Monoclinic Zn2Pb2Bi3As from first principles

Zn2Pb2Bi3As was built from Zn2Sn2P3As (C2) by replacing P by Bi, then replacing Sn by Pb.

The geometry is from r2SCAN (our DFT code, 500 eV cutoff) under symmetry constraints. Values from the hybrid HSE06 (our DFT code), PBEsol (our DFT code) and the hybrid HSEsol+SOC (our DFT code) follow a separate relaxation.

Computing times, on virtual CPUs of a shared AMD EPYC server
Method | k-points | One run
r2SCAN (our DFT code) | 6×6×6 | 2.5 min on 1 CPU
PBEsol (our DFT code) | 6×6×6 | 2 min on 1 CPU
LAK (VASP) | 6×6×6 | not given
HSE06 (our DFT code) | 5×5×5 | 73 s on 6 CPUs
HSEsol+SOC (our DFT code) | 5×5×5 | 4.4 min on 16 CPUs
One run is the wall time to compute the 8-atom cell from scratch, at fixed geometry with those k-points, plus any analysis of its bands, orbitals and charges, which differs between methods.

HSE06 tends to make a metal's bands too wide and its moments too large, so a GGA is often nearer to measurement. HSEsol+SOC tends to make a metal's bands too wide and its moments too large, so a GGA is often nearer to measurement. HSEsol is HSE06's screened hybrid on PBEsol in place of PBE. The density of states is a broadened average over interpolated bands, and can be 20% or more from the value at the Fermi level itself.

Property | Method and value
Formation energy (eV/atom) | r2SCAN gives 0.044, HSE06 gives 0.051, PBEsol gives 0.150
Volume per atom (Å³) | r2SCAN gives 33.44, HSE06 gives 33.56, PBEsol gives 32.79, HSEsol+SOC gives 32.70
Bulk modulus (GPa) | HSE06 gives 39, PBEsol gives 39
Density of states at E_F (states/eV per atom) | r2SCAN gives 0.13, HSE06 gives 0.08, PBEsol gives 0.19, HSEsol+SOC gives 0.13
Shear modulus (GPa) | HSE06 gives 18, PBEsol gives 14
Debye temperature from elasticity (K) | HSE06 gives 156, PBEsol gives 137
Highest phonon at Γ (cm⁻¹) | r2SCAN gives 229, HSE06 gives 225, PBEsol gives 235

It has no band gap in r2SCAN. It has none in HSE06 or HSEsol+SOC either.

At 0 K, r2SCAN finds no imaginary vibration at the zone centre. In r2SCAN it is unstable against its elements.

The crystal is monoclinic (C2). Its primitive cell in POSCAR format:
Zn2Pb2Bi3As
1.0
7.2731 -3.2228 0.0164
7.2731 3.2228 0.0164
-2.8825 0 5.7009
Bi Zn As Pb
3 2 1 2
Direct
0.2067 0.7933 0.5
0.0048 0.499 0.805
0.501 0.9952 0.195
0.0857 0.1382 0.8953
0.8618 0.9143 0.1047
0.7638 0.2362 0
0.6335 0.6156 0.3694
0.3844 0.3665 0.6306